Relaxed structures: BaZnCO3F2

In BaZnCO3F2, every Zn atom was replaced by Mg, Ca or Cd. Each began in the structure of BaZnCO3F2, and the atoms and the lattice relaxed within its symmetry.

BaZnCO3F2 (P63/m), relaxed in r2SCAN+D4:
{"group": "P6_3/m", "cell": {"a": 4.844, "c": 9.768}, "sites": [["Ba", "2b", 0, 0, 0], ["C", "2d", "1/3", "2/3", 0.75], ["F", "4f", "1/3", "2/3", 0.0449], ["O", "6h", 0.1036, 0.7264, 0.75], ["Zn", "2c", "1/3", "2/3", 0.25]]}

BaMgCO3F2 (P63/m), relaxed in PBEsol:
{"group": "P6_3/m", "cell": {"a": 4.837, "c": 9.699}, "sites": [["Ba", "2b", 0, 0, 0], ["C", "2d", "1/3", "2/3", 0.75], ["F", "4f", "1/3", "2/3", 0.0508], ["Mg", "2c", "1/3", "2/3", 0.25], ["O", "6h", 0.1117, 0.74, 0.75]]}

BaMgCO3F2 (P63/m), relaxed in r2SCAN+D4:
{"group": "P6_3/m", "cell": {"a": 4.844, "c": 9.719}, "sites": [["Ba", "2b", 0, 0, 0], ["C", "2d", "1/3", "2/3", 0.75], ["F", "4f", "1/3", "2/3", 0.0518], ["Mg", "2c", "1/3", "2/3", 0.25], ["O", "6h", 0.1103, 0.7361, 0.75]]}

BaCaCO3F2 (P63/mmc), relaxed in PBEsol:
{"group": "P6_3/mmc", "cell": {"a": 4.918, "c": 10.073}, "sites": [["Ba", "2a", 0, 0, 0], ["C", "2d", "1/3", "2/3", 0.75], ["Ca", "2c", "1/3", "2/3", 0.25], ["F", "4f", "1/3", "2/3", 0.0342], ["O", "6h", 0.1823, 0.3645, 0.75]]}

BaCaCO3F2 (P63/mmc), relaxed in r2SCAN+D4:
{"group": "P6_3/mmc", "cell": {"a": 4.932, "c": 10.107}, "sites": [["Ba", "2a", 0, 0, 0], ["C", "2d", "1/3", "2/3", 0.75], ["Ca", "2c", "1/3", "2/3", 0.25], ["F", "4f", "1/3", "2/3", 0.0341], ["O", "6h", 0.1832, 0.3664, 0.75]]}

BaCdCO3F2 (P63/m), relaxed in PBEsol:
{"group": "P6_3/m", "cell": {"a": 4.95, "c": 9.934}, "sites": [["Ba", "2b", 0, 0, 0], ["C", "2d", "1/3", "2/3", 0.75], ["Cd", "2c", "1/3", "2/3", 0.25], ["F", "4f", "1/3", "2/3", 0.031], ["O", "6h", 0.1444, 0.7745, 0.75]]}

BaCdCO3F2 (P63/m), relaxed in r2SCAN+D4:
{"group": "P6_3/m", "cell": {"a": 4.96, "c": 9.956}, "sites": [["Ba", "2b", 0, 0, 0], ["C", "2d", "1/3", "2/3", 0.75], ["Cd", "2c", "1/3", "2/3", 0.25], ["F", "4f", "1/3", "2/3", 0.0321], ["O", "6h", 0.151, 0.7805, 0.75]]}

BaCdCO3F2 (P63/m), held on the lattice of BaZnCO3F2, relaxed in r2SCAN:
{"group": "P6_3/m", "cell": {"a": 4.852, "c": 9.815}, "sites": [["Ba", "2b", 0, 0, 0], ["C", "2d", "1/3", "2/3", 0.75], ["Cd", "2c", "1/3", "2/3", 0.25], ["F", "4f", "1/3", "2/3", 0.0291], ["O", "6h", 0.1566, 0.7925, 0.75]]}

BaCdCO3F2 (P63/m), held on the lattice of BaZnCO3F2, relaxed in PBEsol:
{"group": "P6_3/m", "cell": {"a": 4.831, "c": 9.761}, "sites": [["Ba", "2b", 0, 0, 0], ["C", "2d", "1/3", "2/3", 0.75], ["Cd", "2c", "1/3", "2/3", 0.25], ["F", "4f", "1/3", "2/3", 0.0273], ["O", "6h", 0.1486, 0.786, 0.75]]}

BaCdCO3F2 (P63/m), held on the lattice of BaZnCO3F2, relaxed in r2SCAN+D4:
{"group": "P6_3/m", "cell": {"a": 4.844, "c": 9.768}, "sites": [["Ba", "2b", 0, 0, 0], ["C", "2d", "1/3", "2/3", 0.75], ["Cd", "2c", "1/3", "2/3", 0.25], ["F", "4f", "1/3", "2/3", 0.0283], ["O", "6h", 0.1571, 0.7934, 0.75]]}
